Computed properties of HfTiCSi (Pmn21)

The starting structure is that of TiSi (Pnma), with 1/2 of the Ti replaced by Hf and 1/2 of the Si replaced by C in one ordered arrangement.

Method
We optimised the atoms and lattice with plane-wave PBEsol in VASP, keeping the symmetry. For comparison we relaxed it with the machine-learned potential SevenNet-0.

Computing times, on virtual CPUs of a shared server
Method | k-points | One run
PBEsol (VASP) | 13×6×8 | 4.1 min on 1 CPU
r2SCAN (VASP) | 13×6×8 | 5.7 min on 2 CPUs
SevenNet-0 | n/a | under 1 s on 1 CPU
One run is the wall time to compute the 8-atom cell from scratch, at fixed geometry with those k-points, plus any analysis of its bands, orbitals and charges, which differs between methods.

The density of states is a broadened average over interpolated bands, and can be 20% or more from the value at the Fermi level itself. The formation energy's elemental references include diamond-cubic C.

Structure
data_HfTiCSi
_symmetry_space_group_name_H-M 'Pmn21'
_symmetry_Int_Tables_number 31
_cell_length_a 3.04
_cell_length_b 6.955
_cell_length_c 5.096
_cell_angle_alpha 90
_cell_angle_beta 90
_cell_angle_gamma 90
loop_
_atom_site_label
_atom_site_fract_x
_atom_site_fract_y
_atom_site_fract_z
C1 0 0.6728 0.6852
Si1 0 0.2157 0.8558
Ti1 0 0.5306 0.1091
Hf1 0 0.1201 0.3499

Properties
Property | PBEsol | SevenNet-0
Formation energy (eV/atom) | −0.561 | −0.617
Volume per atom (Å³) | 13.47 | 14.93
Bulk modulus (GPa) | n/a | 146
Density of states at E_F (states/eV per atom) | 0.34 | n/a
Highest phonon at Γ (cm⁻¹) | 582 | 564

It has no band gap in PBEsol, and the states at the Fermi level are mainly Ti d and Hf d.

Stability
At 0 K, PBEsol finds almost no stiffness against one strain.